Relaxed structures: Hf2P2S

Films of Hf2P2S with (10-11) faces were cut to different thicknesses. Each has the bulk's composition, and bare surfaces. Indices refer to the conventional cell of the ordered crystal (P-3m1). The in-plane lattice was held at the bulk's, and all atoms relaxed.

The (10-11) surface of Hf2P2S (P-3m1), 6.2 Å film, relaxed in PBE (VASP):
10
Lattice="3.9135 0 0 -1.9567 7.9995 0 0 0 18.7468" pbc="T T F"
P 0 3.644 6.848
Hf 0 5.985 6.784
P 1.957 6.516 8.178
S 1.957 1.167 8.389
Hf 1.957 3.715 8.732
Hf 0 0.64 10.015
S 0 3.188 10.358
P 1.957 5.838 10.568
P 1.957 0.711 11.898
Hf 0 6.369 11.963

The (10-11) surface of Hf2P2S (P-3m1), 9.3 Å film, relaxed in PBE (VASP):
15
Lattice="3.9135 0 0 -1.9567 7.9995 0 0 0 21.8394" pbc="T T F"
Hf 0 7.305 7.244
P 0 4.742 7.779
S 1.957 1.614 8.071
P 1.957 6.321 8.359
Hf 1.957 3.858 9.4
Hf 0 0.586 9.706
P 1.957 6.072 10.657
S 0 2.903 10.92
P 0 7.735 11.182
Hf 0 5.221 12.133
Hf 1.957 1.949 12.44
P 0 7.485 13.48
S 1.957 4.193 13.769
P 0 1.064 14.061
Hf 1.957 6.501 14.595

The (10-11) surface of Hf2P2S (P-3m1), 12.4 Å film, relaxed in PBE (VASP):
20
Lattice="3.9135 0 0 -1.9567 7.9995 0 0 0 24.9321" pbc="T T F"
P 0 3.523 6.691
S 1.957 0.147 7.777
Hf 0 5.606 8.037
Hf 1.957 2.741 8.211
P 1.957 5.176 9.547
Hf 1.957 7.852 9.578
S 0 2.324 10.003
P 0 7.245 11.278
P 1.957 4.518 11.647
Hf 1.957 1.876 11.74
Hf 0 5.383 13.192
P 0 2.74 13.286
P 1.957 0.013 13.654
S 1.957 4.935 14.929
P 0 2.083 15.385
Hf 1.957 7.406 15.354
Hf 0 4.517 16.721
Hf 1.957 1.652 16.895
S 0 7.112 17.155
P 1.957 3.735 18.241
